Relaxed structures: InAlS3

Sheets with different numbers of (010) layers were taken from layered InAlS3, stacked as in the bulk. Indices refer to the conventional cell of the ordered crystal (Cmc21). Each sheet stands free in vacuum, and its atoms and in-plane lattice relaxed.

InAlS3 (Cmc21), relaxed in HSE06+D3 (VASP):
{"group": "Cmc2_1", "cell": {"a": 3.754, "b": 19.549, "c": 6.127}, "sites": [["Al", "4a", 0, 0.3833, 0.5606], ["In", "4a", 0, 0.1674, 0.5], ["S", "4a", 0, 0.0681, 0.2012], ["S", "4a", 0, 0.2804, 0.7398], ["S", "4a", 0, 0.3925, 0.1999]]}

InAlS3 (Cmc21), relaxed in r2SCAN+rVV10 (our DFT code):
{"group": "Cmc2_1", "cell": {"a": 3.764, "b": 19.266, "c": 6.139}, "sites": [["Al", "4a", 0, 0.3857, 0.9395], ["In", "4a", 0, 0.1664, 0.9998], ["S", "4a", 0, 0.0649, 0.2982], ["S", "4a", 0, 0.2808, 0.7607], ["S", "4a", 0, 0.395, 0.3003]]}

A sheet of InAlS3 (Cmc21), 1 layer, relaxed in HSE06+D3 (VASP):
10
Lattice="6.1329 0 0 0 3.7493 0 0 0 20.2273" pbc="T T F"
S 4.903 0 6.548
S 1.839 1.875 7.319
Al 5.761 1.875 7.509
In 3.067 0 8.493
S 4.66 1.875 9.519
S 1.594 0 10.709
In 0.001 1.875 11.734
Al 2.694 0 12.718
S 4.905 0 12.908
S 1.836 1.875 13.679

A sheet of InAlS3 (Cmc21), 1 layer, relaxed in rVV10 (our DFT code):
10
Lattice="6.2316 0 0 0 3.805 0 0 0 20.2273" pbc="T T F"
S 4.993 0 6.502
S 1.862 1.903 7.244
Al 5.861 1.903 7.471
In 3.097 0 8.47
S 4.742 1.903 9.505
S 1.626 0 10.723
In 6.213 1.903 11.757
Al 2.745 0 12.756
S 4.978 0 12.984
S 1.877 1.903 13.725

A sheet of InAlS3 (Cmc21), 1 layer, relaxed in r2SCAN+D3(BJ) (our DFT code):
10
Lattice="6.1449 0 0 0 3.7544 0 0 0 20.2273" pbc="T T F"
S 4.915 0 6.554
S 1.84 1.877 7.314
Al 5.774 1.877 7.514
In 3.071 0 8.497
S 4.669 1.877 9.527
S 1.596 0 10.7
In 6.143 1.877 11.731
Al 2.701 0 12.713
S 4.913 0 12.913
S 1.843 1.877 13.674

A sheet of InAlS3 (Cmc21), 1 layer, relaxed in r2SCAN+rVV10 (our DFT code):
10
Lattice="6.148 0 0 0 3.7558 0 0 0 20.2273" pbc="T T F"
S 4.916 0 6.554
S 1.843 1.878 7.311
Al 5.778 1.878 7.514
In 3.072 0 8.496
S 4.67 1.878 9.529
S 1.596 0 10.698
In 6.146 1.878 11.731
Al 2.704 0 12.713
S 4.917 0 12.917
S 1.842 1.878 13.674

A sheet of InAlS3 (Cmc21), 2 layers, relaxed in HSE06+D3 (VASP):
20
Lattice="6.1305 0 0 0 3.7517 0 0 0 29.888" pbc="T T F"
S 4.901 0 6.473
S 1.839 1.876 7.245
Al 5.758 1.876 7.432
In 3.066 0 8.419
S 4.659 1.876 9.442
S 1.595 0 10.636
In 0.001 1.876 11.657
Al 2.693 0 12.647
S 4.904 0 12.827
S 1.832 1.876 13.6
S 4.897 1.876 16.288
S 1.839 0 17.061
Al 5.758 0 17.242
In 3.066 1.876 18.231
S 4.66 0 19.252
S 1.593 1.876 20.446
In 0.001 0 21.469
Al 2.693 1.876 22.456
S 4.905 1.876 22.643
S 1.836 0 23.415

A sheet of InAlS3 (Cmc21), 2 layers, relaxed in rVV10 (our DFT code):
20
Lattice="6.2269 0 0 0 3.8124 0 0 0 29.888" pbc="T T F"
S 4.989 0 6.506
S 1.861 1.906 7.248
Al 5.856 1.906 7.472
In 3.094 0 8.474
S 4.737 1.906 9.505
S 1.629 0 10.728
In 6.208 1.906 11.752
Al 2.743 0 12.765
S 4.978 0 12.976
S 1.87 1.906 13.726
S 4.983 1.906 16.162
S 1.864 0 16.912
Al 5.857 0 17.123
In 3.094 1.906 18.136
S 4.743 0 19.16
S 1.624 1.906 20.383
In 6.208 0 21.414
Al 2.743 1.906 22.416
S 4.975 1.906 22.64
S 1.876 0 23.382

A sheet of InAlS3 (Cmc21), 2 layers, relaxed in r2SCAN+D3(BJ) (our DFT code):
20
Lattice="6.1388 0 0 0 3.758 0 0 0 29.888" pbc="T T F"
S 4.91 0 6.564
S 1.84 1.879 7.328
Al 5.768 1.879 7.523
In 3.068 0 8.511
S 4.665 1.879 9.537
S 1.599 0 10.717
In 6.137 1.879 11.738
Al 2.698 0 12.734
S 4.91 0 12.917
S 1.834 1.879 13.685
S 4.903 1.879 16.203
S 1.84 0 16.971
Al 5.767 0 17.154
In 3.068 1.879 18.15
S 4.669 0 19.171
S 1.596 1.879 20.351
In 6.137 0 21.377
Al 2.698 1.879 22.365
S 4.909 1.879 22.56
S 1.84 0 23.324

A sheet of InAlS3 (Cmc21), 2 layers, relaxed in r2SCAN+rVV10 (our DFT code):
20
Lattice="6.1437 0 0 0 3.7607 0 0 0 29.888" pbc="T T F"
S 4.913 0 6.561
S 1.843 1.88 7.321
Al 5.773 1.88 7.519
In 3.07 0 8.506
S 4.667 1.88 9.535
S 1.6 0 10.712
In 6.142 1.88 11.734
Al 2.701 0 12.733
S 4.916 0 12.917
S 1.833 1.88 13.685
S 4.905 1.88 16.203
S 1.844 0 16.971
Al 5.773 0 17.155
In 3.07 1.88 18.154
S 4.672 0 19.176
S 1.596 1.88 20.353
In 6.142 0 21.382
Al 2.701 1.88 22.369
S 4.915 1.88 22.567
S 1.841 0 23.327

A sheet of InAlS3 (Cmc21), 3 layers, relaxed in HSE06+D3 (VASP):
30
Lattice="6.1272 0 0 0 3.7517 0 0 0 39.5487" pbc="T T F"
S 4.898 0 6.41
S 1.838 1.876 7.18
Al 5.755 1.876 7.37
In 3.064 0 8.354
S 4.656 1.876 9.38
S 1.594 0 10.568
In 0.001 1.876 11.591
Al 2.692 0 12.578
S 4.902 0 12.761
S 1.831 1.876 13.532
S 4.894 1.876 16.216
S 1.838 0 16.987
Al 5.755 0 17.169
In 3.064 1.876 18.158
S 4.658 0 19.179
S 1.594 1.876 20.369
In 0.001 0 21.391
Al 2.692 1.876 22.379
S 4.902 1.876 22.561
S 1.831 0 23.333
S 4.895 0 26.016
S 1.838 1.876 26.787
Al 5.755 1.876 26.97
In 3.064 0 27.958
S 4.658 1.876 28.981
S 1.592 0 30.169
In 0 1.876 31.195
Al 2.692 0 32.178
S 4.902 0 32.369
S 1.835 1.876 33.138

A sheet of InAlS3 (Cmc21), 3 layers, relaxed in rVV10 (our DFT code):
30
Lattice="6.2257 0 0 0 3.8164 0 0 0 39.5487" pbc="T T F"
S 4.99 0 6.537
S 1.862 1.908 7.277
Al 5.856 1.908 7.503
In 3.094 0 8.502
S 4.735 1.908 9.535
S 1.628 0 10.754
In 6.207 1.908 11.778
Al 2.744 0 12.789
S 4.978 0 13.001
S 1.871 1.908 13.749
S 4.981 1.908 16.168
S 1.862 0 16.918
Al 5.854 0 17.127
In 3.092 1.908 18.141
S 4.739 0 19.162
S 1.626 1.908 20.387
In 6.204 0 21.408
Al 2.741 1.908 22.421
S 4.975 1.908 22.631
S 1.868 0 23.381
S 4.984 0 25.799
S 1.865 1.908 26.547
Al 5.857 1.908 26.76
In 3.094 0 27.771
S 4.741 1.908 28.795
S 1.622 0 30.014
In 6.207 1.908 31.047
Al 2.743 0 32.046
S 4.975 0 32.272
S 1.878 1.908 33.011

A sheet of InAlS3 (Cmc21), 3 layers, relaxed in r2SCAN+D3(BJ) (our DFT code):
30
Lattice="6.1369 0 0 0 3.759 0 0 0 39.5487" pbc="T T F"
S 4.909 0 6.575
S 1.84 1.879 7.339
Al 5.766 1.879 7.533
In 3.067 0 8.522
S 4.664 1.879 9.548
S 1.6 0 10.729
In 6.136 1.879 11.749
Al 2.697 0 12.746
S 4.909 0 12.928
S 1.833 1.879 13.697
S 4.9 1.879 16.213
S 1.839 0 16.985
Al 5.764 0 17.163
In 3.066 1.879 18.164
S 4.668 0 19.18
S 1.599 1.879 20.368
In 6.135 0 21.385
Al 2.696 1.879 22.386
S 4.908 1.879 22.564
S 1.831 0 23.335
S 4.902 0 25.852
S 1.84 1.879 26.62
Al 5.766 1.879 26.802
In 3.067 0 27.8
S 4.668 1.879 28.82
S 1.596 0 30.001
In 6.136 1.879 31.027
Al 2.698 0 32.015
S 4.909 0 32.21
S 1.841 1.879 32.973

A sheet of InAlS3 (Cmc21), 3 layers, relaxed in r2SCAN+rVV10 (our DFT code):
30
Lattice="6.1426 0 0 0 3.7626 0 0 0 39.5487" pbc="T T F"
S 4.912 0 6.578
S 1.843 1.881 7.338
Al 5.772 1.881 7.536
In 3.069 0 8.523
S 4.666 1.881 9.551
S 1.6 0 10.729
In 6.141 1.881 11.75
Al 2.701 0 12.749
S 4.915 0 12.933
S 1.833 1.881 13.7
S 4.903 1.881 16.211
S 1.844 0 16.981
Al 5.771 0 17.161
In 3.069 1.881 18.164
S 4.672 0 19.182
S 1.601 1.881 20.367
In 6.141 0 21.384
Al 2.7 1.881 22.388
S 4.915 1.881 22.568
S 1.832 0 23.338
S 4.904 0 25.849
S 1.844 1.881 26.615
Al 5.772 1.881 26.8
In 3.07 0 27.799
S 4.671 1.881 28.82
S 1.595 0 29.997
In 6.141 1.881 31.026
Al 2.701 0 32.013
S 4.914 0 32.211
S 1.841 1.881 32.97
